Relaxed structures: Sc5BiSe4

One point defect at a time was put into Sc5BiSe4: Sc vacancy (site 2 of 3); Sc vacancy (site 3 of 3); Se vacancy (site 2 of 2). The perfect cell has 30 atoms. Its lattice was held, and the atoms relaxed.

A neutral Sc vacancy (site 2 of 3) in Sc5BiSe4 (Immm), 30-atom cell, relaxed in r2SCAN:
29
Lattice="3.9432 5.6002 0 7.8864 -5.6002 0 -1.9716 -2.8001 -9.838" pbc="T T T"
Sc 5.915 -5.6 -9.796
Bi 6.042 -2.803 -9.742
Bi 9.731 -2.797 -9.742
Se 3.934 -5.524 -7.858
Se 0.009 -0.076 -7.858
Se 3.943 0 -7.85
Sc -0.035 -2.832 -7.697
Sc 3.978 -2.768 -7.697
Sc 5.915 -5.6 -5.957
Sc 1.935 0.014 -5.931
Sc 5.951 -0.014 -5.931
Se 1.972 -2.8 -5.845
Se 5.911 -2.799 -5.829
Se 1.976 2.799 -5.829
Se 7.871 -5.594 -4.032
Sc 7.886 -2.8 -3.964
Se 3.943 0 -4.007
Se 7.902 -0.006 -4.032
Sc 3.911 -2.835 -3.916
Sc 3.975 2.835 -3.916
Sc 9.858 0 -2.151
Sc 1.908 -0.016 -2.129
Sc 5.979 0.016 -2.129
Se 5.928 -2.787 -2.011
Se 9.845 -2.813 -2.011
Se 5.915 2.8 -1.985
Bi 3.943 0 -0.011
Sc 3.951 2.819 -0.04
Sc 7.878 2.782 -0.04

A neutral Sc vacancy (site 2 of 3) in Sc5BiSe4 (Immm), 30-atom cell, relaxed in PBEsol:
29
Lattice="3.8932 5.5325 0 7.7865 -5.5325 0 -1.9466 -2.7662 -9.7242" pbc="T T T"
Sc 5.84 -5.532 -9.712
Bi 5.998 -2.769 -9.592
Bi 9.575 -2.763 -9.592
Se 3.879 -5.482 -7.78
Se 0.014 -0.051 -7.78
Se 3.893 0 -7.772
Sc -0.026 -2.79 -7.582
Sc 3.919 -2.743 -7.582
Sc 5.84 -5.532 -5.9
Sc 1.929 0.006 -5.869
Sc 5.858 -0.006 -5.869
Se 1.947 -2.766 -5.761
Se 5.867 -2.764 -5.778
Se 9.706 -2.769 -5.778
Se 7.77 -5.529 -3.999
Se 3.893 0 -3.953
Se 7.803 -0.004 -3.999
Sc 3.882 -2.789 -3.87
Sc 7.786 -2.766 -3.891
Sc 3.904 2.789 -3.87
Sc 1.875 -0.019 -2.116
Sc 5.911 0.019 -2.116
Sc 9.733 0 -2.145
Se 5.849 -2.751 -1.975
Se 1.937 2.751 -1.975
Se 5.84 2.766 -1.966
Bi 3.893 0 -0.009
Sc 7.768 2.749 -0.043
Sc 3.912 2.784 -0.043

A neutral Sc vacancy (site 3 of 3) in Sc5BiSe4 (Immm), 30-atom cell, relaxed in r2SCAN:
29
Lattice="3.9432 5.6002 0 7.8864 -5.6002 0 -1.9716 -2.8001 -9.838" pbc="T T T"
Sc 1.972 0.002 -9.827
Sc 5.914 -0.002 -9.827
Se 3.951 -5.603 -7.85
Se 7.879 -5.598 -7.85
Se 3.943 0 -7.833
Sc 0.011 -2.774 -7.673
Sc 3.932 -2.827 -7.673
Sc 7.886 -2.8 -7.641
Sc 5.915 -5.6 -5.904
Sc 1.973 0.028 -5.899
Sc 5.913 -0.028 -5.899
Se 1.972 -2.8 -5.814
Se 5.919 -2.807 -5.808
Se 9.854 -2.793 -5.808
Se 0.001 -0.058 -4.025
Se 3.943 0 -4.015
Se 7.886 0.058 -4.025
Sc 3.963 -2.743 -3.921
Sc 3.924 2.743 -3.921
Sc 1.958 0.028 -2.189
Sc 5.928 -0.028 -2.189
Sc 9.858 0 -2.202
Se 5.888 -2.809 -1.976
Se 1.999 2.809 -1.976
Se 5.915 2.8 -1.989
Sc 7.886 -2.8 -0.067
Bi 3.943 0 -0.021
Bi 7.897 -0.002 -0.001
Bi 11.819 0.002 -0.001

A neutral Sc vacancy (site 3 of 3) in Sc5BiSe4 (Immm), 30-atom cell, relaxed in PBEsol:
29
Lattice="3.8932 5.5325 0 7.7865 -5.5325 0 -1.9466 -2.7662 -9.7242" pbc="T T T"
Sc 1.952 -5.532 -9.723
Sc 1.942 0 -9.723
Se 3.901 -5.533 -7.774
Se 7.779 -5.532 -7.774
Se 3.893 0 -7.76
Sc 3.893 -2.783 -7.549
Sc 7.786 -2.766 -7.538
Sc 0 -2.749 -7.549
Sc 5.84 -5.532 -5.853
Sc 1.947 0.019 -5.852
Sc 5.84 -0.019 -5.852
Se 1.947 -2.766 -5.733
Se 5.869 -2.772 -5.703
Se 9.704 -2.761 -5.703
Se 0.001 -0.023 -3.99
Se 3.893 0 -3.984
Se 7.785 0.023 -3.99
Sc 3.902 -2.731 -3.865
Sc 3.884 2.731 -3.865
Sc 1.939 0.016 -2.179
Sc 5.848 -0.016 -2.179
Sc 9.733 0 -2.191
Se 5.833 -2.772 -1.966
Se 1.953 2.772 -1.966
Se 5.84 2.766 -1.953
Sc 7.786 -2.766 -0.053
Bi 3.893 0 -0.009
Bi 7.795 -0.001 0
Bi 11.672 0.001 0

A neutral Se vacancy (site 2 of 2) in Sc5BiSe4 (Immm), 30-atom cell, relaxed in r2SCAN:
29
Lattice="3.9432 5.6002 0 7.8864 -5.6002 0 -1.9716 -2.8001 -9.838" pbc="T T T"
Sc 6.019 -5.59 -9.75
Sc 5.81 -0.01 -9.75
Se 3.943 -5.6 -7.888
Se 0.017 -0.002 -7.833
Se 3.926 0.002 -7.833
Sc 0 -2.8 -7.685
Sc 3.973 -2.796 -7.653
Sc 7.856 -2.804 -7.653
Sc 5.866 -5.621 -5.915
Sc 1.972 0 -5.922
Sc 5.964 0.021 -5.915
Se 1.973 -2.796 -5.819
Se 5.915 -2.8 -5.778
Se 1.97 2.796 -5.819
Se 7.88 -5.584 -4.024
Se 3.95 -0.016 -4.024
Se 7.886 0 -4.022
Sc 3.916 -2.836 -3.937
Sc 7.914 -2.764 -3.937
Sc 3.943 2.8 -3.9
Sc 9.835 -0.107 -2.208
Sc 1.972 0 -2.154
Sc 5.938 0.107 -2.208
Se 9.837 -2.825 -1.994
Se 5.936 2.825 -1.994
Sc 3.943 2.8 -0.072
Bi 3.986 -0.02 -0.018
Bi 7.886 0 -0.033
Bi 11.787 0.02 -0.018

A neutral Se vacancy (site 2 of 2) in Sc5BiSe4 (Immm), 30-atom cell, relaxed in PBEsol:
29
Lattice="3.8932 5.5325 0 7.7865 -5.5325 0 -1.9466 -2.7662 -9.7242" pbc="T T T"
Sc 5.952 -5.524 -9.616
Sc 5.728 -0.009 -9.616
Se 3.893 -5.532 -7.813
Se 0.028 0 -7.748
Se 3.865 0 -7.748
Sc 0 -2.766 -7.588
Sc 3.928 -2.766 -7.537
Sc 7.751 -2.766 -7.537
Sc 5.798 -5.551 -5.867
Sc 1.947 0 -5.855
Sc 5.882 0.019 -5.867
Se 1.937 -2.762 -5.749
Se 5.84 -2.766 -5.68
Se 1.956 2.762 -5.749
Se 7.775 -5.516 -3.986
Se 3.905 -0.017 -3.986
Se 7.786 0 -3.995
Sc 3.835 -2.795 -3.898
Sc 7.844 -2.738 -3.898
Sc 3.893 2.766 -3.844
Sc 9.706 -0.141 -2.204
Sc 5.867 0.141 -2.204
Sc 1.947 0 -2.148
Se 1.923 2.728 -1.956
Se 5.863 2.805 -1.956
Sc 3.893 2.766 -0.064
Bi 3.948 -0.021 -0.021
Bi 7.786 0 -0.033
Bi 11.625 0.021 -0.021
